Relaxed structures: Cd2SeTe

The amount of As in Cd2SeTe was varied, by putting it in place of one Te atom (site 3 of 4) in cells of 32 and 16 atoms. In each cell the atoms and the lattice relaxed.

Cd2SeTe (Cm), relaxed in r2SCAN (our DFT code):
{"group": "Cm", "cell": {"a": 30.326, "b": 4.493, "c": 7.764, "beta": 104.83}, "sites": [["Cd", "2a", 0.0036, 0, 0.3542], ["Cd", "2a", 0.0039, 0.5, 0.8219], ["Cd", "2a", 0.1276, 0, 0.793], ["Cd", "2a", 0.1301, 0.5, 0.2968], ["Cd", "2a", 0.2454, 0.5, 0.0879], ["Cd", "2a", 0.2468, 0, 0.5721], ["Cd", "2a", 0.3661, 0.5, 0.5338], ["Cd", "2a", 0.3759, 0, 0.0401], ["Se", "2a", 0.0357, 0, 0.7059], ["Se", "2a", 0.1546, 0.5, 0.9861], ["Se", "2a", 0.1561, 0, 0.4893], ["Se", "2a", 0.2754, 0.5, 0.4431], ["Te", "2a", 0.034, 0.5, 0.1992], ["Te", "2a", 0.2793, 0, 0.9462], ["Te", "2a", 0.4065, 0, 0.7306], ["Te", "2a", 0.4072, 0.5, 0.2482]]}

Cd2SeTe (Cm), relaxed in PBEsol (our DFT code):
{"group": "Cm", "cell": {"a": 30.038, "b": 4.452, "c": 7.688, "beta": 104.82}, "sites": [["Cd", "2a", 0.0037, 0, 0.3544], ["Cd", "2a", 0.0037, 0.5, 0.8217], ["Cd", "2a", 0.1276, 0, 0.7929], ["Cd", "2a", 0.13, 0.5, 0.2964], ["Cd", "2a", 0.2456, 0.5, 0.0879], ["Cd", "2a", 0.2469, 0, 0.5726], ["Cd", "2a", 0.366, 0.5, 0.5337], ["Cd", "2a", 0.376, 0, 0.0402], ["Se", "2a", 0.0357, 0, 0.7064], ["Se", "2a", 0.1546, 0.5, 0.9859], ["Se", "2a", 0.156, 0, 0.489], ["Se", "2a", 0.2753, 0.5, 0.4433], ["Te", "2a", 0.0338, 0.5, 0.199], ["Te", "2a", 0.2796, 0, 0.9465], ["Te", "2a", 0.4065, 0, 0.7301], ["Te", "2a", 0.4073, 0.5, 0.2485]]}

Cd2SeTe (Cm), relaxed in r2SCAN+D3(BJ) (our DFT code):
{"group": "Cm", "cell": {"a": 30.162, "b": 4.467, "c": 7.716, "beta": 104.82}, "sites": [["Cd", "2a", 0.0037, 0, 0.3545], ["Cd", "2a", 0.0038, 0.5, 0.8216], ["Cd", "2a", 0.1276, 0, 0.7929], ["Cd", "2a", 0.1301, 0.5, 0.2968], ["Cd", "2a", 0.2453, 0.5, 0.0876], ["Cd", "2a", 0.2468, 0, 0.5724], ["Cd", "2a", 0.3658, 0.5, 0.5337], ["Cd", "2a", 0.376, 0, 0.04], ["Se", "2a", 0.0358, 0, 0.7065], ["Se", "2a", 0.1545, 0.5, 0.9858], ["Se", "2a", 0.1561, 0, 0.4893], ["Se", "2a", 0.2752, 0.5, 0.443], ["Te", "2a", 0.034, 0.5, 0.1991], ["Te", "2a", 0.2795, 0, 0.9465], ["Te", "2a", 0.4066, 0, 0.7302], ["Te", "2a", 0.4073, 0.5, 0.2487]]}

Cd2SeTe (Cm), relaxed in rev-vdW-DF2 (CP2K):
{"group": "Cm", "cell": {"a": 30.699, "b": 4.537, "c": 7.835, "beta": 104.77}, "sites": [["Cd", "2a", 0.1235, 0.5, 0.2871], ["Cd", "2a", 0.1347, 0, 0.8022], ["Cd", "2a", 0.2531, 0.5, 0.0789], ["Cd", "2a", 0.2548, 0, 0.5953], ["Cd", "2a", 0.3701, 0, 0.0377], ["Cd", "2a", 0.3725, 0.5, 0.5383], ["Cd", "2a", 0.4963, 0.5, 0.3477], ["Cd", "2a", 0.4965, 0, 0.8141], ["Se", "2a", 0.225, 0, 0.8919], ["Se", "2a", 0.3438, 0.5, 0.1775], ["Se", "2a", 0.3454, 0, 0.6775], ["Se", "2a", 0.4642, 0.5, 0.6353], ["Te", "2a", 0.0925, 0, 0.4344], ["Te", "2a", 0.0936, 0.5, 0.916], ["Te", "2a", 0.22, 0.5, 0.3867], ["Te", "2a", 0.466, 0, 0.1312]]}

As substituting for Te (site 3 of 4) in Cd2SeTe (Cm), 12.5% As, relaxed in r2SCAN (our DFT code):
32
Lattice="-1.9862 -4.4265 7.4959 1.9835 -4.4108 -7.4873 15.1935 -2.2048 0.0329" pbc="T T T"
Cd 12.907 -6.615 -5.902
Se 15.501 -6.615 -5.209
Cd 8.802 -6.621 -4.265
Cd 5.056 -4.41 -3.821
Se 11.393 -6.625 -3.667
Se 7.668 -4.409 -3.281
Cd 0.827 -4.416 -2.613
Cd 11.849 -8.826 -2.198
Cd 11.854 -4.421 -2.209
As 3.311 -4.421 -1.898
Te 14.563 -8.788 -1.456
Te 14.568 -4.45 -1.462
Cd 7.905 -8.834 -0.643
Cd 7.941 -4.416 -0.627
Cd 3.839 -6.442 -0.361
Cd 3.839 -2.389 -0.369
Se 10.457 -8.838 0.109
Se 10.488 -4.418 0.112
Te 6.557 -6.619 0.431
Te 6.555 -2.21 0.422
Cd 14.728 -8.847 1.37
Cd 14.724 -4.404 1.365
Cd 10.921 -6.631 1.584
Te 2.312 -6.663 1.999
Te 2.311 -2.181 1.995
Se 13.523 -6.626 2.262
Cd 6.831 -6.63 3.231
Cd 3.086 -4.421 3.502
Se 9.424 -6.631 3.834
Se 5.663 -4.421 4.193
Cd 13.808 -6.626 4.897
Te 1.32 -4.424 5.687

As substituting for Te (site 3 of 4) in Cd2SeTe (Cm), 12.5% As, relaxed in PBEsol (our DFT code):
32
Lattice="-1.967 -4.3784 7.424 1.9652 -4.3673 -7.4179 15.0533 -2.1834 0.0329" pbc="T T T"
Cd 12.785 -6.549 -5.851
Se 15.356 -6.55 -5.164
Cd 8.723 -6.557 -4.228
Cd 5.019 -4.367 -3.79
Se 11.291 -6.558 -3.634
Se 7.601 -4.366 -3.249
Cd 0.814 -4.371 -2.596
Cd 11.746 -8.737 -2.175
Cd 11.749 -4.376 -2.186
As 3.279 -4.375 -1.891
Te 14.434 -8.697 -1.439
Te 14.437 -4.409 -1.445
Cd 7.827 -8.742 -0.638
Cd 7.864 -4.372 -0.618
Cd 3.8 -6.377 -0.36
Cd 3.799 -2.365 -0.365
Se 10.358 -8.746 0.104
Se 10.39 -4.373 0.109
Te 6.487 -6.551 0.426
Te 6.486 -2.188 0.418
Cd 14.6 -8.756 1.358
Cd 14.596 -4.359 1.354
Cd 10.822 -6.563 1.568
Te 2.293 -6.597 1.979
Te 2.29 -2.153 1.976
Se 13.401 -6.558 2.241
Cd 6.77 -6.558 3.198
Cd 3.053 -4.374 3.467
Se 9.34 -6.56 3.796
Se 5.606 -4.375 4.153
Cd 13.686 -6.558 4.854
Te 1.309 -4.377 5.634

As substituting for Te (site 3 of 4) in Cd2SeTe (Cm), 12.5% As, relaxed in rev-vdW-DF2 (CP2K):
32
Lattice="-2.0051 -4.4636 7.5694 2.0033 -4.4533 -7.5637 15.3818 -2.2263 0.0432" pbc="T T T"
Cd 13.063 -6.678 -5.961
Se 15.684 -6.679 -5.26
Cd 8.917 -6.69 -4.304
Cd 5.143 -4.455 -3.845
Se 11.535 -6.687 -3.701
Se 7.776 -4.453 -3.302
Cd 0.828 -4.452 -2.654
Cd 11.998 -8.908 -2.215
Cd 12.001 -4.46 -2.226
As 3.342 -4.461 -1.937
Te 14.741 -8.862 -1.456
Te 14.745 -4.492 -1.465
Cd 8.002 -8.916 -0.65
Cd 8.042 -4.456 -0.617
Cd 3.878 -6.491 -0.367
Cd 3.878 -2.425 -0.37
Se 10.581 -8.918 0.109
Se 10.618 -4.459 0.116
Te 6.626 -6.682 0.435
Te 6.624 -2.23 0.43
Cd 14.921 -8.927 1.401
Cd 14.915 -4.447 1.393
Cd 11.065 -6.693 1.603
Te 2.344 -6.731 2.023
Te 2.34 -2.193 2.02
Se 13.691 -6.687 2.294
Cd 6.925 -6.687 3.263
Cd 3.126 -4.461 3.54
Se 9.545 -6.688 3.872
Se 5.731 -4.463 4.237
Cd 13.983 -6.679 4.957
Te 1.336 -4.463 5.747

As substituting for Te (site 3 of 4) in Cd2SeTe (Cm), 25% As, relaxed in r2SCAN (our DFT code):
16
Lattice="0 4.3946 0 -1.9692 0 7.4058 15.2145 -2.1973 0.0675" pbc="T T T"
Se 10.488 0 0.143
Te 6.537 2.197 0.414
Cd 14.75 0 1.373
Cd 10.962 2.197 1.614
Te 2.318 2.197 1.965
Se 13.552 2.197 2.296
Cd 6.824 2.197 3.203
Cd 3.047 0 3.606
Se 9.412 2.197 3.81
Se 5.658 0 4.162
Cd -1.148 0 4.852
Cd 9.906 0 5.255
As 1.335 0 5.586
Te 12.623 0 5.968
Cd 5.978 0 6.802
Cd 1.868 2.197 6.934

As substituting for Te (site 3 of 4) in Cd2SeTe (Cm), 25% As, relaxed in PBEsol (our DFT code):
16
Lattice="0 4.3455 0 -1.9505 0 7.3445 15.077 -2.1727 0.069" pbc="T T T"
Se 10.39 0 0.139
Te 6.47 2.173 0.416
Cd 14.631 0 1.366
Cd 10.863 2.173 1.6
Te 2.302 2.173 1.946
Se 13.43 2.173 2.28
Cd 6.764 2.173 3.178
Cd 3.016 0 3.573
Se 9.331 2.173 3.777
Se 5.602 0 4.13
Cd -1.137 0 4.806
Cd 9.821 0 5.215
As 1.324 0 5.541
Te 12.511 0 5.925
Cd 5.92 0 6.747
Cd 1.849 2.173 6.881

As substituting for Te (site 3 of 4) in Cd2SeTe (Cm), 25% As, relaxed in r2SCAN+D3(BJ) (our DFT code):
16
Lattice="0 4.3652 0 -1.9568 0 7.3587 15.1427 -2.1826 0.0736" pbc="T T T"
Se 10.439 0 0.146
Te 6.499 2.183 0.412
Cd 14.686 0 1.372
Cd 10.912 2.183 1.61
Te 2.307 2.183 1.954
Se 13.486 2.183 2.287
Cd 6.793 2.183 3.183
Cd 3.04 0 3.587
Se 9.367 2.183 3.787
Se 5.633 0 4.139
Cd -1.138 0 4.82
Cd 9.862 0 5.224
As 1.33 0 5.552
Te 12.563 0 5.935
Cd 5.956 0 6.766
Cd 1.859 2.183 6.893

As substituting for Te (site 3 of 4) in Cd2SeTe (Cm), 25% As, relaxed in rev-vdW-DF2 (CP2K):
16
Lattice="0 4.432 0 -1.9881 0 7.4864 15.4114 -2.216 0.0819" pbc="T T T"
Se 10.618 0 0.15
Te 6.615 2.216 0.433
Cd 14.946 0 1.401
Cd 11.106 2.216 1.638
Te 2.345 2.216 1.985
Se 13.723 2.216 2.334
Cd 6.923 2.216 3.253
Cd 3.094 0 3.649
Se 9.54 2.216 3.859
Se 5.731 0 4.217
Cd -1.15 0 4.897
Cd 10.041 0 5.324
As 1.356 0 5.646
Te 12.789 0 6.045
Cd 6.06 0 6.885
Cd 1.901 2.216 7.014
